Tetragonal CaMo2O4 from first principles

The starting structure is Materials Project mp-1042046.

How was it computed?
HSE06: hybrid DFT (our DFT code), gave the structure
r2SCAN: meta-GGA DFT (our DFT code), relaxed for itself
LAK: meta-GGA DFT (VASP), at the HSE06 geometry

Computing times, on virtual CPUs of a shared AMD EPYC server
Method | k-points | One run
HSE06 (our DFT code) | 3×3×3 | 95 s on 2 CPUs
r2SCAN (our DFT code) | 5×5×5 | 92 s on 1 CPU
LAK (VASP) | 5×5×5 | not given
r2SCANh (VASP) | 3×3×3 | not given
PBEsol+DMFT (w2dynamics) | 6×6×6 | not given
One run is the wall time to compute the 14-atom cell from scratch, at fixed geometry with those k-points, plus any analysis of its bands, orbitals and charges, which differs between methods. Semilocal runs correct the energies, forces and stresses of HSE06 (our DFT code) for a coarse k-mesh, and a single run's time leaves them out. DMFT's k-points and times are for primitive cells, which can have fewer atoms, and one run covers its bands and all the iterations of its loop.

The HSE06 k-mesh is coarse, which can put its gap about 0.05 eV off. Bulk CaMo2O4 was computed with one antiparallel order, which can lower its symmetry. At its relaxed geometry under PBEsol, the parallel order ends about 120 meV per magnetic atom higher, and no other order was tried. That test may not hold for HSE06, which finds much larger moments.

What does the calculation predict?
Property | HSE06 | r2SCAN | LAK
Band gap (eV) | 2.33 | 1.02 | 1.53
Formation energy (eV/atom) | −2.081 | −2.201 | n/a
Volume per atom (Å³) | 12.15 | 12.01 | n/a
Harmonic-mean electron mass (m_e) | n/a | 0.689 | n/a
Harmonic-mean hole mass (m_e) | n/a | 0.85 | n/a
Highest TO phonon at Γ (cm⁻¹) | 604 | 598 | n/a

All-electron PBEsol in the program FLEUR disagrees on the band gap, giving 0.00 eV. Local-orbital AM05 in the program SIESTA disagrees on the band gap, giving 0.00 eV. The machine-learned potential MACE-MPA-0 has no result, as it relaxes the parent to another structure. Dynamical mean-field theory (PBEsol+DMFT in w2dynamics; U = 3.7 eV and J = 0.53 eV on Mo d; a static U of 8 eV on O p) describes the paramagnet at 600 K. Such results depend on U and J, and some true Mott insulators stay metals. The paramagnet is a bad metal, in which d electrons of Mo scatter too strongly to form quasiparticles, so it has no mass enhancement. It has unscreened d moments of up to 1.7 μB.

What is known of its stability?
At 0 K, HSE06 finds it unstable, with imaginary vibration at the zone centre (down to 123i cm⁻¹).

Where are the atoms?
Tetragonal, I41/amd (No. 141, origin choice 1), with a = 6.816 Å, c = 7.322 Å
O 16h (0.185, 0, 0.158)
Ca 4b (0, 0, 1/2)
Mo 8c (0, 1/4, 0.125)

Ca has 4 O at 2.25 Å; Mo has 6 O at 2.12 to 2.13 Å.